Relaxed structures: Ta2Te3

In a sheet of Ta2Te3, one Te atom in 18 (site 1 of 3) was replaced by S, Se or I. All runs used one cell of 30 atoms, in which the atoms and the in-plane lattice relaxed.

A sheet of Ta2Te3, relaxed in r2SCAN (our DFT code):
30
Lattice="10.338 0 0 0 10.7193 0 0 0 17.0707" pbc="T T F"
Te 4.577 0.893 6.489
Te 4.577 4.466 6.489
Te 4.577 8.039 6.489
Te 7.745 2.68 6.678
Te 7.745 6.253 6.678
Te 7.745 9.826 6.678
Te 1.358 2.68 6.77
Te 1.358 6.253 6.77
Te 1.358 9.826 6.77
Ta 9.701 0.893 7.637
Ta 9.701 4.466 7.637
Ta 9.701 8.039 7.637
Ta 3.933 2.68 8.517
Ta 3.933 6.253 8.517
Ta 3.933 9.826 8.517
Ta 6.405 0.893 8.554
Ta 6.405 4.466 8.554
Ta 6.405 8.039 8.554
Ta 0.637 2.68 9.434
Ta 0.637 6.253 9.434
Ta 0.637 9.826 9.434
Te 8.98 0.893 10.3
Te 8.98 4.466 10.3
Te 8.98 8.039 10.3
Te 2.593 0.893 10.393
Te 2.593 4.466 10.393
Te 2.593 8.039 10.393
Te 5.761 2.68 10.581
Te 5.761 6.253 10.581
Te 5.761 9.826 10.581

A sheet of Ta2Te3, relaxed in PBEsol (our DFT code):
30
Lattice="10.155 0 0 0 10.5591 0 0 0 17.0707" pbc="T T F"
Te 4.504 0.88 6.491
Te 4.504 4.4 6.491
Te 4.504 7.919 6.491
Te 7.583 2.64 6.656
Te 7.583 6.159 6.656
Te 7.583 9.679 6.656
Te 1.389 2.64 6.802
Te 1.389 6.159 6.802
Te 1.389 9.679 6.802
Ta 9.526 0.88 7.635
Ta 9.526 4.4 7.635
Ta 9.526 7.919 7.635
Ta 3.833 2.64 8.519
Ta 3.833 6.159 8.519
Ta 3.833 9.679 8.519
Ta 6.322 0.88 8.552
Ta 6.322 4.4 8.552
Ta 6.322 7.919 8.552
Ta 0.629 2.64 9.436
Ta 0.629 6.159 9.436
Ta 0.629 9.679 9.436
Te 8.766 0.88 10.269
Te 8.766 4.4 10.269
Te 8.766 7.919 10.269
Te 2.572 0.88 10.415
Te 2.572 4.4 10.415
Te 2.572 7.919 10.415
Te 5.651 2.64 10.58
Te 5.651 6.159 10.58
Te 5.651 9.679 10.58

A sheet of Ta2Te3, relaxed in TM (VASP):
30
Lattice="10.1593 0 0 0 10.5527 0 0 0 17.0707" pbc="T T F"
Te 4.502 0.879 6.485
Te 4.502 4.397 6.485
Te 4.502 7.915 6.485
Te 7.581 2.638 6.638
Te 7.581 6.156 6.638
Te 7.581 9.673 6.638
Te 1.382 2.638 6.792
Te 1.382 6.156 6.792
Te 1.382 9.673 6.792
Ta 9.521 0.879 7.637
Ta 9.521 4.397 7.637
Ta 9.521 7.915 7.637
Ta 6.324 0.879 8.549
Ta 3.835 2.638 8.522
Ta 6.324 4.397 8.549
Ta 3.835 6.156 8.522
Ta 6.324 7.915 8.549
Ta 3.835 9.673 8.522
Ta 0.638 2.638 9.434
Ta 0.638 6.156 9.434
Ta 0.638 9.673 9.434
Te 8.777 0.879 10.279
Te 8.777 4.397 10.279
Te 8.777 7.915 10.279
Te 2.578 0.879 10.432
Te 2.578 4.397 10.432
Te 2.578 7.915 10.432
Te 5.657 2.638 10.586
Te 5.657 6.156 10.586
Te 5.657 9.673 10.586

A sheet of Ta2Te3, relaxed in HSE06 (our DFT code):
30
Lattice="10.2991 0 0 0 10.6263 0 0 0 17.0707" pbc="T T F"
Te 4.57 0.886 6.491
Te 4.57 4.428 6.491
Te 4.57 7.97 6.491
Te 7.706 2.657 6.67
Te 7.706 6.199 6.67
Te 7.706 9.741 6.67
Te 1.373 2.657 6.789
Te 1.373 6.199 6.789
Te 1.373 9.741 6.789
Ta 9.666 0.886 7.631
Ta 9.666 4.428 7.631
Ta 9.666 7.97 7.631
Ta 3.917 2.657 8.518
Ta 3.917 6.199 8.518
Ta 3.917 9.741 8.518
Ta 6.382 0.886 8.553
Ta 6.382 4.428 8.553
Ta 6.382 7.97 8.553
Ta 0.633 2.657 9.44
Ta 0.633 6.199 9.44
Ta 0.633 9.741 9.44
Te 8.926 0.886 10.282
Te 8.926 4.428 10.282
Te 8.926 7.97 10.282
Te 2.593 0.886 10.401
Te 2.593 4.428 10.401
Te 2.593 7.97 10.401
Te 5.73 2.657 10.58
Te 5.73 6.199 10.58
Te 5.73 9.741 10.58

S substituting for Te (site 1 of 3) in a sheet of Ta2Te3, 1 in 18, relaxed in r2SCAN (our DFT code):
30
Lattice="10.273 0 0 0 10.6865 0 0 0 17.0707" pbc="T T F"
Te 4.536 0.958 6.399
Te 4.536 4.385 6.399
Te 7.7 2.672 6.601
Te 4.511 8.015 6.561
Te 7.755 6.201 6.673
Te 7.755 9.829 6.673
Te 1.353 6.157 6.754
Te 1.353 9.873 6.754
S 1.238 2.672 7.225
Ta 9.678 8.015 7.621
Ta 9.691 0.994 7.66
Ta 9.691 4.349 7.66
Ta 6.35 0.959 8.496
Ta 3.848 2.672 8.513
Ta 6.35 4.384 8.496
Ta 3.886 6.031 8.46
Ta 6.409 8.015 8.519
Ta 3.886 9.999 8.46
Ta 0.644 6.207 9.433
Ta 0.644 9.823 9.433
Ta 0.604 2.672 9.548
Te 8.886 0.877 10.311
Te 8.886 4.466 10.311
Te 2.589 8.015 10.318
Te 8.952 8.015 10.288
Te 2.6 0.895 10.457
Te 2.6 4.449 10.457
Te 5.728 6.222 10.505
Te 5.728 9.808 10.505
Te 5.709 2.672 10.57

S substituting for Te (site 1 of 3) in a sheet of Ta2Te3, 1 in 18, relaxed in PBEsol (our DFT code):
30
Lattice="10.0856 0 0 0 10.4933 0 0 0 17.0707" pbc="T T F"
Te 4.449 0.912 6.422
Te 4.449 4.335 6.422
Te 4.473 7.87 6.482
Te 7.529 2.623 6.601
Te 7.589 6.086 6.632
Te 7.589 9.654 6.632
Te 1.377 6.064 6.776
Te 1.377 9.676 6.776
S 1.292 2.623 7.277
Ta 9.482 7.87 7.622
Ta 9.527 0.972 7.653
Ta 9.527 4.275 7.653
Ta 6.263 0.913 8.504
Ta 3.744 2.623 8.49
Ta 6.263 4.334 8.504
Ta 3.801 6.037 8.472
Ta 6.3 7.87 8.512
Ta 3.801 9.703 8.472
Ta 0.633 6.109 9.433
Ta 0.633 9.631 9.433
Ta 0.601 2.623 9.564
Te 8.666 0.858 10.272
Te 8.666 4.389 10.272
Te 8.714 7.87 10.26
Te 2.57 7.87 10.38
Te 2.579 0.867 10.462
Te 2.579 4.38 10.462
Te 5.614 6.118 10.53
Te 5.614 9.622 10.53
Te 5.584 2.623 10.56

S substituting for Te (site 1 of 3) in a sheet of Ta2Te3, 1 in 18, relaxed in TM (VASP):
30
Lattice="10.1006 0 0 0 10.4885 0 0 0 17.0707" pbc="T T F"
Te 4.453 0.912 6.425
Te 4.453 4.333 6.425
Te 4.474 7.866 6.48
Te 7.536 2.622 6.583
Te 7.592 6.086 6.619
Te 7.592 9.647 6.619
Te 1.37 6.063 6.765
Te 1.37 9.669 6.765
S 1.28 2.622 7.242
Ta 9.486 7.866 7.623
Ta 9.527 0.966 7.652
Ta 9.527 4.278 7.652
Ta 6.278 0.918 8.504
Ta 3.76 2.622 8.503
Ta 6.278 4.326 8.504
Ta 3.806 6.036 8.48
Ta 6.307 7.866 8.514
Ta 3.806 9.696 8.48
Ta 0.641 6.103 9.428
Ta 0.641 9.63 9.428
Ta 0.613 2.622 9.55
Te 8.69 0.86 10.281
Te 8.69 4.384 10.281
Te 8.737 7.866 10.268
Te 2.575 7.866 10.393
Te 2.585 0.868 10.477
Te 2.585 4.376 10.477
Te 5.627 6.113 10.536
Te 5.627 9.62 10.536
Te 5.6 2.622 10.57

S substituting for Te (site 1 of 3) in a sheet of Ta2Te3, 1 in 18, relaxed in HSE06 (our DFT code):
30
Lattice="10.2359 0 0 0 10.5795 0 0 0 17.0707" pbc="T T F"
Te 4.534 0.942 6.405
Te 4.534 4.347 6.405
Te 4.505 7.935 6.536
Te 7.666 2.645 6.582
Te 7.717 6.138 6.662
Te 7.717 9.732 6.662
Te 1.366 6.1 6.772
Te 1.366 9.769 6.772
S 1.248 2.645 7.238
Ta 9.638 7.935 7.622
Ta 9.654 0.977 7.655
Ta 9.654 4.313 7.655
Ta 6.335 0.972 8.493
Ta 3.828 2.645 8.512
Ta 6.335 4.318 8.493
Ta 3.882 5.994 8.46
Ta 6.362 7.935 8.526
Ta 3.882 9.875 8.46
Ta 0.639 6.146 9.441
Ta 0.639 9.723 9.441
Ta 0.61 2.645 9.551
Te 8.837 0.873 10.296
Te 8.837 4.417 10.296
Te 2.588 7.935 10.331
Te 8.894 7.935 10.275
Te 2.599 0.884 10.465
Te 2.599 4.406 10.465
Te 5.704 6.15 10.507
Te 5.704 9.719 10.507
Te 5.665 2.645 10.574

Se substituting for Te (site 1 of 3) in a sheet of Ta2Te3, 1 in 18, relaxed in r2SCAN (our DFT code):
30
Lattice="10.3038 0 0 0 10.6957 0 0 0 17.0707" pbc="T T F"
Te 4.56 0.946 6.424
Te 4.56 4.402 6.424
Te 7.723 2.674 6.614
Te 4.528 8.022 6.558
Te 7.755 6.218 6.681
Te 7.755 9.825 6.681
Te 1.353 6.187 6.757
Te 1.353 9.857 6.757
Se 1.294 2.674 7.045
Ta 9.697 0.957 7.65
Ta 9.697 4.391 7.65
Ta 9.696 8.022 7.628
Ta 6.373 0.957 8.516
Ta 3.887 2.674 8.525
Ta 6.373 4.391 8.516
Ta 3.907 6.07 8.479
Ta 6.412 8.022 8.539
Ta 3.907 9.974 8.479
Ta 0.642 6.217 9.432
Ta 0.642 9.826 9.432
Ta 0.614 2.674 9.505
Te 8.925 0.886 10.306
Te 8.925 4.462 10.306
Te 2.59 8.022 10.331
Te 8.973 8.022 10.295
Te 2.597 0.899 10.443
Te 2.597 4.449 10.443
Te 5.745 6.225 10.529
Te 5.745 9.819 10.529
Te 5.728 2.674 10.589

Se substituting for Te (site 1 of 3) in a sheet of Ta2Te3, 1 in 18, relaxed in PBEsol (our DFT code):
30
Lattice="10.1183 0 0 0 10.5149 0 0 0 17.0707" pbc="T T F"
Te 4.473 0.901 6.451
Te 4.473 4.356 6.451
Te 4.487 7.886 6.486
Te 7.553 2.629 6.62
Te 7.589 6.114 6.642
Te 7.589 9.659 6.642
Te 1.381 6.099 6.784
Te 1.381 9.673 6.784
Se 1.334 2.629 7.079
Ta 9.528 0.932 7.644
Ta 9.528 4.326 7.644
Ta 9.503 7.886 7.627
Ta 6.29 0.903 8.525
Ta 3.793 2.629 8.508
Ta 6.29 4.354 8.525
Ta 3.817 6.081 8.492
Ta 6.31 7.886 8.531
Ta 3.817 9.691 8.492
Ta 0.631 6.125 9.433
Ta 0.631 9.647 9.433
Ta 0.613 2.629 9.509
Te 8.711 0.867 10.27
Te 8.711 4.39 10.27
Te 8.739 7.886 10.263
Te 2.576 0.873 10.444
Te 2.576 4.384 10.444
Te 2.571 7.886 10.391
Te 5.617 2.629 10.575
Te 5.631 6.131 10.552
Te 5.631 9.642 10.552

Se substituting for Te (site 1 of 3) in a sheet of Ta2Te3, 1 in 18, relaxed in TM (VASP):
30
Lattice="10.1272 0 0 0 10.5125 0 0 0 17.0707" pbc="T T F"
Te 4.475 0.902 6.449
Te 4.475 4.354 6.449
Te 4.485 7.884 6.487
Te 7.556 2.628 6.601
Te 7.59 6.113 6.628
Te 7.59 9.656 6.628
Te 1.373 6.099 6.773
Te 1.373 9.67 6.773
Se 1.325 2.628 7.056
Ta 9.525 0.93 7.644
Ta 9.525 4.326 7.644
Ta 9.503 7.884 7.628
Ta 6.299 0.909 8.523
Ta 3.8 2.628 8.516
Ta 6.299 4.348 8.523
Ta 3.82 6.075 8.497
Ta 6.315 7.884 8.531
Ta 3.82 9.693 8.497
Ta 0.64 6.121 9.429
Ta 0.64 9.648 9.429
Ta 0.623 2.628 9.501
Te 8.728 0.869 10.279
Te 8.728 4.388 10.279
Te 8.757 7.884 10.273
Te 2.575 7.884 10.404
Te 2.581 0.874 10.461
Te 2.581 4.382 10.461
Te 5.627 2.628 10.583
Te 5.641 6.127 10.557
Te 5.641 9.642 10.557

Se substituting for Te (site 1 of 3) in a sheet of Ta2Te3, 1 in 18, relaxed in HSE06 (our DFT code):
30
Lattice="10.2642 0 0 0 10.5999 0 0 0 17.0707" pbc="T T F"
Te 4.557 0.936 6.427
Te 4.557 4.364 6.427
Te 4.516 7.95 6.548
Te 7.687 2.65 6.594
Te 7.715 6.161 6.675
Te 7.715 9.739 6.675
Te 1.366 6.134 6.776
Te 1.366 9.766 6.776
Se 1.305 2.65 7.058
Ta 9.659 0.945 7.644
Ta 9.659 4.355 7.644
Ta 9.657 7.95 7.626
Ta 6.356 0.976 8.513
Ta 3.866 2.65 8.528
Ta 6.356 4.324 8.513
Ta 3.898 6.022 8.478
Ta 6.371 7.95 8.547
Ta 3.898 9.878 8.478
Ta 0.636 6.161 9.439
Ta 0.636 9.739 9.439
Ta 0.619 2.65 9.508
Te 8.873 0.883 10.289
Te 8.873 4.417 10.289
Te 2.589 7.95 10.336
Te 8.915 7.95 10.279
Te 2.596 0.89 10.453
Te 2.596 4.41 10.453
Te 5.719 6.159 10.527
Te 5.719 9.741 10.527
Te 5.686 2.65 10.596

I substituting for Te (site 1 of 3) in a sheet of Ta2Te3, 1 in 18, relaxed in r2SCAN (our DFT code):
30
Lattice="10.3803 0 0 0 10.7302 0 0 0 17.0707" pbc="T T F"
Te 4.583 0.908 6.519
Te 4.583 4.457 6.519
Te 4.566 8.048 6.523
I 1.244 2.683 6.613
Te 7.786 2.683 6.679
Te 1.332 6.267 6.714
Te 7.736 6.268 6.715
Te 1.332 9.828 6.714
Te 7.736 9.827 6.715
Ta 9.724 0.849 7.604
Ta 9.724 4.516 7.604
Ta 9.745 8.048 7.613
Ta 3.979 6.246 8.547
Ta 3.979 9.849 8.547
Ta 6.429 0.922 8.589
Ta 4.053 2.683 8.587
Ta 6.429 4.443 8.589
Ta 6.409 8.048 8.592
Ta 0.621 2.683 9.385
Ta 0.644 6.272 9.406
Ta 0.644 9.823 9.406
Te 9.067 0.891 10.286
Te 9.067 4.474 10.286
Te 9.047 8.048 10.297
Te 2.592 0.905 10.365
Te 2.592 4.46 10.365
Te 2.607 8.048 10.385
Te 5.806 6.25 10.618
Te 5.806 9.845 10.618
Te 5.843 2.683 10.659

I substituting for Te (site 1 of 3) in a sheet of Ta2Te3, 1 in 18, relaxed in PBEsol (our DFT code):
30
Lattice="10.1532 0 0 0 10.5701 0 0 0 17.0707" pbc="T T F"
Te 4.492 0.889 6.516
Te 4.492 4.396 6.516
Te 4.482 7.928 6.505
Te 7.604 2.643 6.64
I 1.304 2.643 6.706
Te 7.554 6.173 6.664
Te 7.554 9.682 6.664
Te 1.365 6.176 6.76
Te 1.365 9.68 6.76
Ta 9.506 0.846 7.617
Ta 9.506 4.44 7.617
Ta 9.52 7.928 7.622
Ta 3.845 6.169 8.537
Ta 3.845 9.686 8.537
Ta 6.323 0.875 8.571
Ta 3.892 2.643 8.567
Ta 6.323 4.41 8.571
Ta 6.307 7.928 8.57
Ta 0.621 2.643 9.411
Ta 0.641 6.182 9.418
Ta 0.641 9.673 9.418
Te 8.806 0.874 10.264
Te 8.806 4.411 10.264
Te 8.787 7.928 10.273
Te 2.561 0.885 10.41
Te 2.561 4.4 10.41
Te 2.576 7.928 10.433
Te 5.696 2.643 10.61
Te 5.661 6.163 10.603
Te 5.661 9.692 10.603

I substituting for Te (site 1 of 3) in a sheet of Ta2Te3, 1 in 18, relaxed in TM (VASP):
30
Lattice="10.163 0 0 0 10.5601 0 0 0 17.0707" pbc="T T F"
Te 4.497 0.885 6.513
Te 4.497 4.395 6.513
Te 4.487 7.92 6.502
Te 7.608 2.64 6.619
Te 7.557 6.167 6.642
Te 7.557 9.673 6.642
I 1.298 2.64 6.691
Te 1.36 6.171 6.754
Te 1.36 9.669 6.754
Ta 9.507 0.845 7.62
Ta 9.507 4.435 7.62
Ta 9.52 7.92 7.625
Ta 3.845 6.166 8.543
Ta 3.845 9.674 8.543
Ta 6.333 0.875 8.567
Ta 3.894 2.64 8.569
Ta 6.333 4.405 8.567
Ta 6.318 7.92 8.564
Ta 0.632 2.64 9.407
Ta 0.649 6.176 9.417
Ta 0.649 9.664 9.417
Te 8.821 0.874 10.274
Te 8.821 4.406 10.274
Te 8.801 7.92 10.282
Te 2.567 0.884 10.431
Te 2.567 4.396 10.431
Te 2.58 7.92 10.456
Te 5.701 2.64 10.614
Te 5.668 6.158 10.605
Te 5.668 9.682 10.605

I substituting for Te (site 1 of 3) in a sheet of Ta2Te3, 1 in 18, relaxed in HSE06 (our DFT code):
30
Lattice="10.3101 0 0 0 10.6588 0 0 0 17.0707" pbc="T T F"
Te 4.571 0.914 6.501
Te 4.571 4.416 6.501
Te 4.532 7.994 6.55
I 1.271 2.665 6.659
Te 7.732 2.665 6.651
Te 1.35 6.221 6.74
Te 7.679 6.223 6.713
Te 1.35 9.767 6.74
Te 7.679 9.765 6.713
Ta 9.665 0.849 7.602
Ta 9.665 4.481 7.602
Ta 9.684 7.994 7.61
Ta 3.943 6.153 8.536
Ta 3.943 9.836 8.536
Ta 6.387 0.953 8.579
Ta 4.002 2.665 8.583
Ta 6.387 4.376 8.579
Ta 6.373 7.994 8.598
Ta 0.614 2.665 9.401
Ta 0.635 6.229 9.418
Ta 0.635 9.76 9.418
Te 8.98 0.888 10.27
Te 8.98 4.441 10.27
Te 8.964 7.994 10.282
Te 2.582 0.9 10.39
Te 2.582 4.429 10.39
Te 2.603 7.994 10.373
Te 5.761 6.198 10.598
Te 5.761 9.791 10.598
Te 5.771 2.665 10.662
